Relaxed structures: V8Zn

In V8Zn, every V atom was replaced by Mn, Mo, Hf or W. Each began in the structure of V8Zn, and the atoms and the lattice relaxed within its symmetry.

V8Zn (I4/mmm), relaxed in PBEsol (VASP):
{"group": "I4/mmm", "cell": {"a": 8.783, "c": 3.044}, "sites": [["V", "8h", 0.1707, 0.1707, 0.5], ["V", "8i", 0, 0.3334, 0], ["Zn", "2a", 0, 0, 0]]}
